Relaxed structures: Pt3PdSi4

The amount of Ni in strained Pt3PdSi4 was varied, by putting it in place of one Pt atom (site 3 of 3) in cells of 32 and 16 atoms. In each cell the atoms and the lattice normal to the strained plane relaxed.

Pt3PdSi4 (Pm), under +1% of biaxial strain in the (010) plane (on the ordered crystal's own axes), relaxed in PBEsol (VASP):
{"group": "Pm", "cell": {"a": 5.631, "b": 3.524, "c": 6.018, "beta": 90.09}, "sites": [["Pd", "1a", 0.0002, 0, 0.8067], ["Pt", "1a", 0.5008, 0, 0.6958], ["Pt", "1b", 0.5002, 0.5, 0.3081], ["Pt", "1b", 0.9991, 0.5, 0.1889], ["Si", "1a", 0.3196, 0, 0.08], ["Si", "1a", 0.8216, 0, 0.4208], ["Si", "1b", 0.1815, 0.5, 0.5785], ["Si", "1b", 0.6771, 0.5, 0.9212]]}

Ni substituting for Pt (site 3 of 3) in Pt3PdSi4 (Pm), under +1% of biaxial strain in the (010) plane (on the ordered crystal's own axes), 8.33% Ni, relaxed in PBEsol (VASP):
32
Lattice="-6.0087 -5.6306 0 -6.0264 5.6308 0 -0.0089 5.6307 -6.9706" pbc="T T T"
Pd -7.177 5.627 -6.96
Si -5.558 7.423 -6.968
Si -3.482 4.624 -6.95
Pt -4.872 -0.013 -5.288
Si -8.548 1.028 -5.247
Pt -10.194 2.813 -5.219
Pt -4.176 2.813 -5.237
Si -6.497 3.809 -5.218
Si -0.479 3.809 -5.238
Pt -4.881 5.617 -5.167
Si -8.557 6.659 -5.209
Pd -7.169 -0.003 -3.496
Si -5.549 1.793 -3.488
Pt -7.848 2.805 -3.466
Pt -1.84 2.837 -3.482
Si -9.499 4.624 -3.506
Si -5.539 7.404 -3.463
Si -3.518 4.653 -3.394
Pd -7.168 5.627 -3.431
Si -6.469 -1.805 -1.743
Pt -4.854 0.003 -1.743
Si -8.658 0.942 -1.743
Si -2.547 1.046 -1.743
Pt -10.199 2.789 -1.743
Pt -4.188 2.859 -1.743
Si -6.455 3.866 -1.743
Ni -4.887 5.642 -1.743
Si -9.526 -0.977 -0.091
Pd -1.142 -0.004 -0.055
Si -5.521 -3.857 -0.023
Pt -7.849 -2.794 -0.003
Pt -7.848 2.805 -0.02

Ni substituting for Pt (site 3 of 3) in Pt3PdSi4 (Pm), under +1% of biaxial strain in the (010) plane (on the ordered crystal's own axes), 16.7% Ni, relaxed in PBEsol (VASP):
16
Lattice="0.0089 -5.6307 -3.4579 -0.0089 5.6307 -3.4579 6.0175 -0.0001 -3.4579" pbc="T T T"
Si 5.551 -1.829 -8.645
Si 2.518 -0.978 -6.992
Pt 4.191 -2.809 -6.884
Pd 4.891 -0.007 -6.891
Pt 4.182 2.822 -6.947
Si 3.38 -4.692 -5.187
Pt 1.829 -2.846 -5.187
Si 5.605 -1.751 -5.187
Pt 1.173 -0.02 -5.187
Si 3.491 1.051 -5.187
Pt 1.834 2.85 -5.187
Si 0.486 -3.86 -3.464
Pd 4.891 -0.007 -3.483
Si 0.477 1.77 -3.452
Si 2.518 -0.978 -3.382
Ni 1.14 0.023 -1.729
